Relaxed structures: In4AlP4Sb

Films of In4AlP4Sb with (100) faces were cut to different thicknesses. Each has the bulk's composition, and bare surfaces. Indices refer to the conventional cell of the ordered crystal (I-4m2). The in-plane lattice was held at the bulk's, and all atoms relaxed.

The (100) surface of In4AlP4Sb (I-4m2), 4.2 Å film, relaxed in PBEsol:
20
Lattice="4.1848 0 0 0 29.5752 0 0 0 15.0926" pbc="T T F"
Sb 0 7.171 5.231
P 0 13.15 6.294
P 0 19.275 6.543
In 2.092 6.05 6.625
P 0 1.088 6.705
P 0 24.719 6.695
In 2.092 12.086 7.173
In 0 9.053 7.278
In 2.092 18.082 7.281
Al 2.092 0.233 7.483
Al 0 15.021 7.609
In 0 3.294 7.811
In 2.092 23.841 7.814
In 0 26.874 7.92
P 2.092 9.931 8.398
P 2.092 15.876 8.388
In 0 20.838 8.467
P 2.092 4.487 8.55
P 2.092 27.938 8.799
Sb 2.092 21.958 9.862

The (100) surface of In4AlP4Sb (I-4m2), 6.3 Å film, relaxed in PBEsol:
30
Lattice="4.1848 0 0 0 29.5752 0 0 0 17.1851" pbc="T T F"
Sb 0 7.484 5.994
P 0 1.3 6.335
P 0 18.933 6.274
P 0 25.507 6.283
P 0 13.47 6.424
In 2.092 24.218 6.823
In 2.092 5.929 6.872
In 2.092 12.175 6.929
In 2.092 17.649 6.869
Al 2.092 0.3 6.958
In 0 2.544 8.593
P 2.092 4.078 8.593
In 0 8.709 8.593
P 2.092 10.234 8.593
Al 0 14.49 8.593
P 2.092 15.769 8.593
In 0 20.053 8.593
Sb 2.092 21.999 8.593
In 0 26.677 8.593
P 2.092 28.177 8.593
Al 2.092 0.3 10.227
In 2.092 5.929 10.313
In 2.092 12.175 10.256
In 2.092 17.649 10.316
In 2.092 24.218 10.362
P 0 13.47 10.761
P 0 1.3 10.85
P 0 18.933 10.911
P 0 25.507 10.902
Sb 0 7.484 11.191

The (100) surface of In4AlP4Sb (I-4m2), 8.4 Å film, relaxed in PBEsol:
40
Lattice="4.1848 0 0 0 29.5752 0 0 0 19.2777" pbc="T T F"
P 0 18.924 5.904
Sb 0 7.256 6.148
P 0 13.368 6.294
P 0 25.745 6.256
P 0 1.321 6.658
In 2.092 17.734 6.666
In 2.092 24.43 6.764
In 2.092 12.18 7.022
Al 2.092 0.342 7.326
In 2.092 5.899 7.302
In 0 20.323 8.029
Al 0 14.63 8.281
Sb 2.092 22.122 8.315
P 2.092 15.875 8.359
In 0 8.809 8.508
In 0 26.747 8.6
P 2.092 10.294 8.682
In 0 2.648 8.837
P 2.092 28.202 8.917
P 2.092 4.116 9.065
P 0 18.903 10.213
P 0 13.415 10.361
In 2.092 17.436 10.44
P 0 25.081 10.595
In 2.092 11.959 10.678
In 2.092 23.597 10.77
P 0 1.087 10.918
Sb 0 7.335 10.963
Al 2.092 29.418 10.997
In 2.092 5.535 11.249
Al 0 15.13 11.951
In 0 20.687 11.975
In 0 26.968 12.256
In 0 9.642 12.513
In 0 2.946 12.612
P 2.092 16.108 12.62
P 2.092 10.957 13.022
P 2.092 28.155 12.983
Sb 2.092 22.044 13.129
P 2.092 4.137 13.373
